Relaxed structures: CrMn2Ni

In CrMn2Ni, every Ni atom was replaced by Ru or Pd. Each began in the structure of CrMn2Ni, and the atoms and the lattice relaxed within its symmetry.

CrMn2Ni (Fm-3m), spin-polarized, relaxed in r2SCAN (our DFT code):
{"group": "Fm-3m", "cell": {"a": 6.073}, "sites": [["Cr", "4a", 0, 0, 0], ["Mn", "8c", 0.25, 0.25, 0.25], ["Ni", "4b", 0, 0, 0.5]]}

CrMn2Ni (Fm-3m), spin-polarized, relaxed in OFR2 (VASP) (doubtful):
{"group": "Fm-3m", "cell": {"a": 5.736}, "sites": [["Cr", "4a", 0, 0, 0], ["Mn", "8c", 0.25, 0.25, 0.25], ["Ni", "4b", 0, 0, 0.5]]}

CrMn2Ru (Fm-3m), spin-polarized, relaxed in PBEsol (our DFT code) (doubtful):
{"group": "Fm-3m", "cell": {"a": 5.828}, "sites": [["Cr", "4a", 0, 0, 0], ["Mn", "8c", 0.25, 0.25, 0.25], ["Ru", "4b", 0, 0, 0.5]]}

CrMn2Ru (Fm-3m), spin-polarized, relaxed in LDA (VASP) (doubtful):
{"group": "Fm-3m", "cell": {"a": 5.696}, "sites": [["Cr", "4a", 0, 0, 0], ["Mn", "8c", 0.25, 0.25, 0.25], ["Ru", "4b", 0, 0, 0.5]]}

CrMn2Ru (Fm-3m), spin-polarized, relaxed in OFR2 (VASP) (doubtful):
{"group": "Fm-3m", "cell": {"a": 5.913}, "sites": [["Cr", "4a", 0, 0, 0], ["Mn", "8c", 0.25, 0.25, 0.25], ["Ru", "4b", 0, 0, 0.5]]}

CrMn2Pd (Fm-3m), spin-polarized, relaxed in LDA (VASP) (doubtful):
{"group": "Fm-3m", "cell": {"a": 5.791}, "sites": [["Cr", "4a", 0, 0, 0], ["Mn", "8c", 0.25, 0.25, 0.25], ["Pd", "4b", 0, 0, 0.5]]}

CrMn2Pd (Fm-3m), spin-polarized, relaxed in OFR2 (VASP) (doubtful):
{"group": "Fm-3m", "cell": {"a": 6.048}, "sites": [["Cr", "4a", 0, 0, 0], ["Mn", "8c", 0.25, 0.25, 0.25], ["Pd", "4b", 0, 0, 0.5]]}

CrMn2Ru (Fm-3m), held on the lattice of CrMn2Ni, spin-polarized, relaxed in r2SCAN (our DFT code) (doubtful: a control may not isolate what it is meant to, or may not be quite as described):
{"group": "Fm-3m", "cell": {"a": 5.931}, "sites": [["Cr", "4a", 0, 0, 0], ["Mn", "8c", 0.25, 0.25, 0.25], ["Ru", "4b", 0, 0, 0.5]]}

CrMn2Ru (Fm-3m), held on the lattice of CrMn2Ni, spin-polarized, relaxed in PBEsol (our DFT code) (doubtful):
{"group": "Fm-3m", "cell": {"a": 5.645}, "sites": [["Cr", "4a", 0, 0, 0], ["Mn", "8c", 0.25, 0.25, 0.25], ["Ru", "4b", 0, 0, 0.5]]}

CrMn2Ru (Fm-3m), held on the lattice of CrMn2Ni, spin-polarized, relaxed in LDA (VASP) (doubtful):
{"group": "Fm-3m", "cell": {"a": 5.48}, "sites": [["Cr", "4a", 0, 0, 0], ["Mn", "8c", 0.25, 0.25, 0.25], ["Ru", "4b", 0, 0, 0.5]]}

CrMn2Ru (Fm-3m), held on the lattice of CrMn2Ni, spin-polarized, relaxed in OFR2 (VASP) (doubtful):
{"group": "Fm-3m", "cell": {"a": 5.738}, "sites": [["Cr", "4a", 0, 0, 0], ["Mn", "8c", 0.25, 0.25, 0.25], ["Ru", "4b", 0, 0, 0.5]]}
